Computed properties of MgZn3Se4 (P-4m2)

MgZn3Se4 was built from CdZn3Se4 (P-4m2) by replacing Cd by Mg.

How was it computed?
PBEsol: plane-wave DFT (VASP), gave the structure
HSE06: hybrid DFT (VASP), relaxed for itself
PET-OMat-S: machine-learned potential, relaxed for itself
r2SCAN: meta-GGA DFT (GPAW), relaxed for itself

Computing times, on virtual CPUs of a shared Intel Xeon server
Method | k-points | One run
PBEsol (VASP) | 6×6×2 | not given
r2SCAN (GPAW) | 6×6×2 | 6.9 min on 4 CPUs
SCAN+rVV10 (VASP) | 6×6×2 | not given
HSE06 (VASP) | 5×5×2 | not given
PET-OMat-S | n/a | under 1 s on 1 CPU
One run is the wall time to compute the 8-atom cell from scratch, at fixed geometry with those k-points, plus any analysis of its bands, orbitals and charges, which differs between methods. Semilocal runs correct the energies, forces and stresses of HSE06 (VASP) for a coarse k-mesh, and a single run's time leaves them out.

The HSE06 k-mesh is coarse, which can put its gap about 0.05 eV off.

What does the calculation predict?
Property | Method and value
Band gap (eV) | PBEsol gives 1.48, HSE06 gives 2.60, r2SCAN gives 2.17
Formation energy (eV/atom) | PBEsol gives −0.793, HSE06 gives −0.999, PET-OMat-S gives −0.840, r2SCAN gives −0.997
Volume per atom (Å³) | PBEsol gives 23.30, HSE06 gives 23.89, PET-OMat-S gives 24.44, r2SCAN gives 23.49
Mean static permittivity | PBEsol gives 9.5
Bulk modulus (GPa) | PBEsol gives 60, PET-OMat-S gives 53, r2SCAN gives 61
Harmonic-mean electron mass (m_e) | PBEsol gives 0.114, HSE06 gives 0.149, r2SCAN gives 0.148

In PBEsol the gap is direct; the valence edge is mainly Se p; the conduction edge is mainly Zn s and Se s.

What is known of its stability?
At 0 K, PBEsol finds no imaginary vibration at the zone centre.

Where are the atoms?
The crystal is tetragonal (P-4m2). Its primitive cell in extended XYZ format, in Å:
8
Lattice="4.0322 0 0 0 4.0322 0 0 0 11.4658" pbc="T T T"
Zn 0 0 5.733
Zn 2.016 2.016 2.952
Zn 2.016 2.016 8.514
Se 0 2.016 1.561
Se 2.016 0 9.905
Se 0 2.016 7.122
Se 2.016 0 4.343
Mg 0 0 0

Mg has 4 Se at 2.55 Å; Zn has 4 Se at 2.45 Å.